Computed properties of Ba3SrCl8 (Pm-3m)

Ba3SrCl8 was built from SrCl2 (Fm-3m) by replacing 75% of the Sr by Ba in an ordered pattern.

We optimised the atoms and lattice with plane-wave PBEsol in VASP, keeping the symmetry. We then ran the hybrid HSE06@PBE (GPAW) on the result. For comparison we relaxed it with the machine-learned potential PET-OMAD-S.

Computing times, on virtual CPUs of a shared server
Method | k-points | One run
PBEsol (VASP) | 4×4×4 | not given
HSE06@PBE (GPAW) | 2×2×2 | 89 s on 4 CPUs
PET-OMAD-S | n/a | under 1 s on 1 CPU
One run is the wall time to compute the 12-atom cell from scratch, at fixed geometry with those k-points, plus any analysis of its bands, orbitals and charges, which differs between methods.

The thermal expansion is from quasi-harmonic theory to first order, for the perfect crystal. Against 85 measured crystals, PBEsol's mean coefficient was typically 8% off in insulators and 12% in metals, mostly too low, and one time in ten a quarter off or more. The phonons were computed in supercells, with k-meshes of their own. The learned potential's expansion is only a rough guide: typically 10% off PBEsol's, and at times a third or more.

Property | Method and value
Band gap (eV) | PBEsol gives 5.03, HSE06@PBE gives 6.42
Formation energy (eV/atom) | PBEsol gives −2.617, PET-OMAD-S gives −2.592
Volume per atom (Å³) | PBEsol gives 30.46, PET-OMAD-S gives 30.66
Mean linear thermal expansion coefficient at 300 K (10⁻⁶/K) | PBEsol gives 22.4, PET-OMAD-S gives 22.9

In PBEsol the gap is direct in this ordered cell; the valence edge is mainly Cl p.

At 0 K, PBEsol finds no imaginary vibration at the zone centre. Its PBEsol energy of mixing from SrCl2 and BaCl2 in the Fm-3m structure is +5 meV/atom.

{"space_group": "Pm-3m (No. 221)", "abc_angstrom": [7.15, 7.15, 7.15], "angles": [90, 90, 90], "sites": [["Cl", "8g", 0.255, 0.255, 0.255], ["Ba", "3d", 0, 0, 0.5], ["Sr", "1b", 0.5, 0.5, 0.5]]}